Crystal record: Sc2OsCu (P4/mmm)

This crystal was built from Sc2RuNi (P4/mmm) by replacing Ru by Os, then replacing Ni by Cu.

Our DFT code relaxed the cell in r2SCAN, with our DFT code's soft PAW datasets, plane waves to 500 eV, Gaussian smearing of 0.1 eV. A copy was also relaxed with the hybrid HSE06 (our DFT code), PBEsol (our DFT code) and the machine-learned potential PET-OMat-S.

Computing times, on virtual CPUs of a shared AMD EPYC server
Method | k-points | One run
r2SCAN (our DFT code) | 13×13×7 | 29 s on 1 CPU
PBEsol (our DFT code) | 13×13×7 | 21 s on 1 CPU
r2SCAN (our DFT code, second run) | 13×13×7 | 19 s on 1 CPU
OFR2 (VASP) | 13×13×7 | not given
HSEsol (our DFT code) | 11×11×6 | 32 s on 4 CPUs
HSE06 (our DFT code) | 11×11×6 | 29 s on 6 CPUs
PET-OMat-S | n/a | under 1 s on 1 CPU
One run is the wall time to compute the 4-atom cell from scratch, at fixed geometry with those k-points, plus any analysis of its bands, orbitals and charges, which differs between methods.

HSE06 tends to make a metal's bands too wide and its moments too large, so a GGA is often nearer to measurement. The density of states is a broadened average over interpolated bands, and can be 20% or more from the value at the Fermi level itself.

The crystal is tetragonal (P4/mmm). Its primitive cell in JSON:
{"lattice_angstrom": [[3.2338, 0.0, 0.0], [0.0, 3.2338, 0.0], [0.0, 0.0, 6.4394]], "species": ["Sc", "Sc", "Cu", "Os"], "fractional": [[0.0, 0.0, 0.2611], [0.0, 0.0, 0.7389], [0.5, 0.5, 0.0], [0.5, 0.5, 0.5]]}

Formation energy (eV/atom): r2SCAN gives −0.436, HSE06 gives −0.470, PBEsol gives −0.377, PET-OMat-S gives −0.409
Volume per atom (Å³): r2SCAN gives 16.84, HSE06 gives 17.17, PBEsol gives 16.40, PET-OMat-S gives 17.12
Bulk modulus (GPa): r2SCAN gives 122, HSE06 gives 110, PBEsol gives 126, PET-OMat-S gives 109
Density of states at E_F (states/eV per atom): r2SCAN gives 0.56, HSE06 gives 0.41, PBEsol gives 0.59
Shear modulus (GPa): r2SCAN gives 57, HSE06 gives 56, PBEsol gives 58, PET-OMat-S gives 53
Debye temperature from elasticity (K): r2SCAN gives 337, HSE06 gives 334, PBEsol gives 338, PET-OMat-S gives 325
Highest phonon at Γ (cm⁻¹): HSE06 gives 318, PBEsol gives 316, PET-OMat-S gives 299

It has no band gap in r2SCAN. It has none in HSEsol or HSE06 either.

At 0 K, PBEsol finds no imaginary vibration at the zone centre.